La2ZnHfO6 (Fm-3m)

This crystal was derived from La2CoTiO6 (Fm-3m) by replacing Co by Zn, then replacing Ti by Hf.

Structure relaxed by PBEsol in the program Quantum ESPRESSO. Also run on that structure: LDA (VASP). Relaxed separately: the machine-learned potential MACE-MPA-0.

Computing times, on virtual CPUs of a shared server
Method | k-points | One run
PBEsol (Quantum ESPRESSO) | 6×6×6 | 3.3 min on 2 CPUs
LDA (VASP) | 6×6×6 | not given
MACE-MPA-0 | n/a | under 1 s on 1 CPU
One run is the wall time to compute the 10-atom cell from scratch, at fixed geometry with those k-points, plus any analysis of its bands, orbitals and charges, which differs between methods.

A machine-learned potential finds that this structure, once disturbed, distorts and gains at least 180 meV per atom.

Property | Method and value
Band gap (eV) | PBEsol gives 1.83, LDA gives 1.82
Formation energy (eV/atom) | PBEsol gives −2.961, MACE-MPA-0 gives −3.044
Volume per atom (Å³) | PBEsol gives 12.94, MACE-MPA-0 gives 13.35
Harmonic-mean electron mass (m_e) | LDA gives 0.667

In PBEsol the gap is indirect; the valence edge is mainly O p and Zn d; the conduction edge is mainly La d.

At 0 K, MACE-MPA-0 finds it unstable, with imaginary vibration at the zone centre (down to 271i cm⁻¹).

The crystal is cubic (Fm-3m). Its primitive cell in POSCAR format:
La2ZnHfO6
1.0
0 4.0147 4.0147
4.0147 0 4.0147
4.0147 4.0147 0
O Hf Zn La
6 1 1 2
Direct
0.251 0.749 0.251
0.251 0.749 0.749
0.749 0.251 0.749
0.749 0.251 0.251
0.749 0.749 0.251
0.251 0.251 0.749
0 0 0
0.5 0.5 0.5
0.75 0.75 0.75
0.25 0.25 0.25

Hf has 6 O at 2.02 Å; Zn has 6 O at 2.00 Å.